Relaxed structures: Sr4Ti3O10

The amount of In in Sr4Ti3O10 was varied, by putting it in place of one Sr atom (9-fold site) in cells of 34 and 17 atoms. In each cell the atoms and the lattice relaxed.

Sr4Ti3O10 (I4/mmm), relaxed in vdW-DF3-opt2 (Quantum ESPRESSO):
{"group": "I4/mmm", "cell": {"a": 3.906, "c": 28.141}, "sites": [["O", "4c", 0, 0.5, 0], ["O", "4e", 0, 0, 0.0695], ["O", "4e", 0, 0, 0.2097], ["O", "8g", 0, 0.5, 0.1389], ["Sr", "4e", 0, 0, 0.2976], ["Sr", "4e", 0, 0, 0.4315], ["Ti", "2a", 0, 0, 0], ["Ti", "4e", 0, 0, 0.1403]]}

In substituting for Sr (9-fold site) in Sr4Ti3O10 (I4/mmm), 12.5% In, relaxed in r2SCAN (our DFT code) (doubtful: the result may have an error that comes from the set-up or the analysis):
34
Lattice="3.8808 3.9042 0 3.8855 -3.9089 -0.0007 1.9418 1.9508 -14.0194" pbc="T T T"
O 3.894 1.974 -14.007
Ti 5.844 1.958 -13.996
O 5.865 3.904 -13.909
O 5.792 -1.87 -12.056
Sr 3.9 0.003 -12.09
O 5.88 1.857 -12.066
Sr 3.898 3.902 -12.097
Ti 1.953 1.962 -10.187
O 3.882 1.95 -10.146
Ti 5.835 1.943 -10.061
O 5.834 3.916 -10.145
O 5.832 -0.021 -10.027
O 7.794 1.943 -10.024
Sr 3.867 0.016 -8.315
Sr 3.89 3.879 -8.319
O 5.771 1.992 -8.143
O 2.117 1.916 -7.824
O 4.124 -0.344 -5.891
O 7.963 0.342 -5.891
In 5.529 -1.962 -5.751
Sr 5.752 1.936 -5.745
O 3.384 1.949 -4.416
O 1.923 -0.319 -3.915
Ti 3.817 -0.026 -3.92
Ti 7.702 0.016 -3.942
O 5.813 0.307 -3.88
O 4.129 -1.958 -3.756
O 3.858 0.2 -2.027
O 3.897 3.701 -2.02
Sr 1.949 1.953 -1.911
Sr 5.854 1.951 -1.884
O 3.881 -1.958 -0.148
O 5.84 -0.029 -0.051
Ti 3.894 3.888 -0.042

In substituting for Sr (9-fold site) in Sr4Ti3O10 (I4/mmm), 12.5% In, relaxed in PBEsol (our DFT code) (doubtful: the result may have an error that comes from the set-up or the analysis):
34
Lattice="3.8659 3.8869 0.0002 3.8729 -3.894 -0.0013 1.9349 1.9409 -13.9243" pbc="T T T"
Ti 5.825 1.946 -13.904
O 3.881 1.97 -13.9
O 5.849 3.887 -13.793
O 5.761 -1.845 -11.972
Sr 3.887 0.003 -12.004
O 5.872 1.826 -11.981
Sr 3.884 3.884 -12.012
Ti 5.814 -1.939 -10.097
O 3.873 1.938 -10.087
O 5.818 3.894 -10.089
Ti 5.811 1.933 -9.992
O 5.815 -0.022 -9.941
O 7.769 1.929 -9.942
Sr 3.852 0.015 -8.266
Sr 3.882 3.856 -8.269
O 5.738 1.996 -8.077
O 2.117 1.895 -7.811
O 4.117 -0.345 -5.863
O 7.926 0.344 -5.863
In 5.518 -1.96 -5.732
Sr 5.746 1.921 -5.698
O 3.37 1.938 -4.4
O 1.908 -0.315 -3.894
Ti 3.809 -0.026 -3.894
Ti 7.68 0.011 -3.911
O 5.782 0.298 -3.843
O 4.09 -1.951 -3.712
O 3.835 0.218 -2.008
O 3.889 3.663 -2.004
Sr 1.941 1.946 -1.899
Sr 5.832 1.943 -1.871
O 3.866 -1.95 -0.166
O 5.82 -0.034 -0.061
Ti 3.879 3.871 -0.03

In substituting for Sr (9-fold site) in Sr4Ti3O10 (I4/mmm), 12.5% In, relaxed in r2SCAN+rVV10 (our DFT code) (doubtful: the result may have an error that comes from the set-up or the analysis):
34
Lattice="3.8704 3.892 -0.0002 3.8751 -3.8967 -0.0012 1.9378 1.9443 -13.9756" pbc="T T T"
Ti 5.827 1.95 -13.955
O 3.886 1.97 -13.963
O 5.854 3.892 -13.863
Sr 3.889 3.889 -12.057
O 5.779 -1.863 -12.017
Sr 3.892 0.001 -12.049
O 5.865 1.849 -12.028
O 3.872 1.942 -10.113
Ti 1.952 1.956 -10.144
O 5.818 3.901 -10.114
O 5.817 -0.02 -9.996
Ti 5.824 1.938 -10.032
O 7.773 1.937 -9.995
Sr 3.861 0.014 -8.29
Sr 3.883 3.869 -8.293
O 5.759 1.985 -8.113
O 2.104 1.91 -7.813
O 4.111 -0.34 -5.879
O 7.941 0.337 -5.88
In 5.515 -1.957 -5.737
Sr 5.74 1.931 -5.728
O 3.374 1.942 -4.404
O 1.914 -0.316 -3.902
Ti 3.811 -0.023 -3.91
Ti 7.684 0.013 -3.928
O 5.792 0.305 -3.867
O 4.115 -1.952 -3.748
O 3.847 0.201 -2.019
O 3.886 3.687 -2.013
Sr 1.942 1.946 -1.905
Sr 5.839 1.945 -1.877
O 3.872 -1.951 -0.148
O 5.826 -0.029 -0.051
Ti 3.881 3.875 -0.035

In substituting for Sr (9-fold site) in Sr4Ti3O10 (I4/mmm), 12.5% In, relaxed in HSE06 (our DFT code) (doubtful: the result may have an error that comes from the set-up or the analysis):
34
Lattice="3.8717 3.895 -0.0004 3.8757 -3.8991 -0.0005 1.9374 1.9473 -13.9949" pbc="T T T"
O 3.883 1.963 -13.991
Ti 5.832 1.958 -13.963
O 5.846 3.894 -13.896
Sr 3.89 0.004 -12.064
O 5.862 1.86 -12.053
Sr 3.889 3.893 -12.071
O 5.781 -1.871 -12.039
Ti 1.945 1.955 -10.171
O 3.873 1.95 -10.127
O 5.822 3.909 -10.124
O 5.818 -0.018 -10.016
Ti 5.818 1.938 -10.04
O 7.776 1.942 -10.012
Sr 3.855 0.017 -8.301
Sr 3.878 3.87 -8.305
O 5.76 1.987 -8.133
O 2.112 1.913 -7.808
O 4.118 -0.341 -5.871
O 7.951 0.342 -5.869
In 5.515 -1.955 -5.744
Sr 5.728 1.933 -5.741
O 3.376 1.946 -4.409
O 1.928 -0.323 -3.91
Ti 3.801 -0.032 -3.909
Ti 7.677 0.022 -3.93
O 5.81 0.312 -3.878
O 4.126 -1.953 -3.747
O 3.853 0.197 -2.037
O 3.888 3.695 -2.024
Sr 1.946 1.949 -1.898
Sr 5.834 1.947 -1.873
O 3.873 -1.956 -0.144
O 5.824 -0.028 -0.054
Ti 3.886 3.883 -0.035

In substituting for Sr (9-fold site) in Sr4Ti3O10 (I4/mmm), 25% In, relaxed in r2SCAN (our DFT code) (doubtful: the result may have an error that comes from the set-up or the analysis):
17
Lattice="0 -3.9388 0.0943 -3.8901 0 0 1.9451 -1.6222 -13.9785" pbc="T T T"
O -0.015 -1.67 -13.952
Ti 1.93 -5.523 -13.877
O 1.93 -3.633 -13.898
Sr -0.015 -3.566 -11.992
O -1.961 -1.587 -11.999
O -0.015 -1.529 -10.052
O -1.961 -3.493 -9.999
Ti -1.961 -1.611 -10.049
Sr -0.015 -3.542 -8.181
O -1.961 -1.44 -8.079
O -0.015 -4.311 -5.774
In -1.961 -1.5 -5.832
O -1.961 -4.158 -3.803
Ti -0.015 -3.913 -3.798
O -0.015 -2.132 -3.734
Sr -1.961 -1.963 -1.896
O -0.015 -4.033 -1.83

In substituting for Sr (9-fold site) in Sr4Ti3O10 (I4/mmm), 25% In, relaxed in PBEsol (our DFT code) (doubtful: the result may have an error that comes from the set-up or the analysis):
17
Lattice="0 -3.9119 0.0765 -3.874 0 0 1.937 -1.6731 -13.927" pbc="T T T"
O 1.922 -3.66 -13.85
O -0.015 -1.717 -13.896
Sr -0.015 -3.611 -11.965
O -1.952 -1.644 -11.95
O -1.952 -3.555 -9.968
Ti -1.952 -1.666 -10.017
O -0.015 -1.598 -10.012
Sr -0.015 -3.591 -8.179
O -1.952 -1.524 -8.038
O -0.015 -4.251 -5.776
In -1.952 -1.53 -5.801
O -1.952 -4.098 -3.793
Ti -0.015 -3.873 -3.814
O -0.015 -2.083 -3.728
Sr -1.952 -1.939 -1.903
O -0.015 -3.99 -1.84
Ti -0.015 -3.882 0.076

In substituting for Sr (9-fold site) in Sr4Ti3O10 (I4/mmm), 25% In, relaxed in vdW-DF3-opt2 (Quantum ESPRESSO) (doubtful: the result may have an error that comes from the set-up or the analysis):
17
Lattice="0 -3.9255 0.073 -3.8921 0 0 1.946 -1.6933 -14.0165" pbc="T T T"
O -0.015 -1.733 -13.982
O 1.931 -3.685 -13.939
Sr -0.015 -3.638 -12.046
O -1.961 -1.668 -12.026
Ti -1.961 -1.68 -10.091
O -0.015 -1.621 -10.077
O -1.961 -3.586 -10.036
Sr -0.015 -3.607 -8.237
O -1.961 -1.56 -8.087
O -0.015 -4.248 -5.815
In -1.961 -1.553 -5.841
O -1.961 -4.102 -3.811
Ti -0.015 -3.886 -3.845
O -0.015 -2.085 -3.753
O -0.015 -4 -1.851
Sr -1.961 -1.954 -1.918
Ti -0.015 -3.9 0.067

In substituting for Sr (9-fold site) in Sr4Ti3O10 (I4/mmm), 25% In, relaxed in r2SCAN+rVV10 (our DFT code) (doubtful: the result may have an error that comes from the set-up or the analysis):
17
Lattice="0 -3.9177 0.0907 -3.8811 0 0 1.9406 -1.6255 -13.9361" pbc="T T T"
O 1.925 -3.614 -13.858
O -0.015 -1.662 -13.912
Ti 1.925 -5.521 -13.84
Sr -0.015 -3.562 -11.957
O -1.956 -1.589 -11.962
O -1.956 -3.494 -9.968
Ti -1.956 -1.605 -10.016
O -0.015 -1.537 -10.02
Sr -0.015 -3.527 -8.154
O -1.956 -1.454 -8.044
O -0.015 -4.288 -5.765
In -1.956 -1.516 -5.805
O -1.956 -4.127 -3.797
Ti -0.015 -3.894 -3.798
O -0.015 -2.107 -3.732
Sr -1.956 -1.962 -1.892
O -0.015 -4.002 -1.832

In substituting for Sr (9-fold site) in Sr4Ti3O10 (I4/mmm), 25% In, relaxed in HSE06 (our DFT code) (doubtful: the result may have an error that comes from the set-up or the analysis):
17
Lattice="0 -3.9327 0.1019 -3.8801 0 0 1.94 -1.5919 -13.9428" pbc="T T T"
O 1.925 -3.605 -13.862
O -0.015 -1.636 -13.92
Ti 1.925 -5.48 -13.826
Sr -0.015 -3.526 -11.954
O -1.955 -1.555 -11.974
O -1.955 -3.448 -9.976
Ti -1.955 -1.575 -10.019
O -0.015 -1.492 -10.031
Sr -0.015 -3.516 -8.147
O -1.955 -1.396 -8.073
O -0.015 -4.315 -5.751
In -1.955 -1.487 -5.816
O -1.955 -4.168 -3.786
Ti -0.015 -3.912 -3.767
O -0.015 -2.148 -3.721
Sr -1.955 -1.957 -1.882
O -0.015 -4.035 -1.819
